Relaxed structures: Cu2ZnGeSe4

In Cu2ZnGeSe4 at 4 GPa, every Se atom was replaced by S or Te. Each began in the structure of Cu2ZnGeSe4, and the atoms and the lattice relaxed at 4 GPa within its symmetry.

Cu2ZnGeS4 (I-42m), at 4 GPa, relaxed in r2SCAN (VASP):
{"group": "I-42m", "cell": {"a": 5.205, "c": 10.47}, "sites": [["Cu", "4d", 0, 0.5, 0.25], ["Ge", "2b", 0, 0, 0.5], ["S", "8i", 0.243, 0.243, 0.3727], ["Zn", "2a", 0, 0, 0]]}

Cu2ZnGeS4 (I-42m), at 4 GPa, relaxed in PBEsol (VASP):
{"group": "I-42m", "cell": {"a": 5.184, "c": 10.389}, "sites": [["Cu", "4d", 0, 0.5, 0.25], ["Ge", "2b", 0, 0, 0.5], ["S", "8i", 0.2443, 0.2443, 0.3713], ["Zn", "2a", 0, 0, 0]]}

Cu2ZnGeTe4 (I-42m), at 4 GPa, relaxed in r2SCAN (VASP):
{"group": "I-42m", "cell": {"a": 5.898, "c": 11.741}, "sites": [["Cu", "4d", 0, 0.5, 0.25], ["Ge", "2b", 0, 0, 0.5], ["Te", "8i", 0.2494, 0.2494, 0.3674], ["Zn", "2a", 0, 0, 0]]}
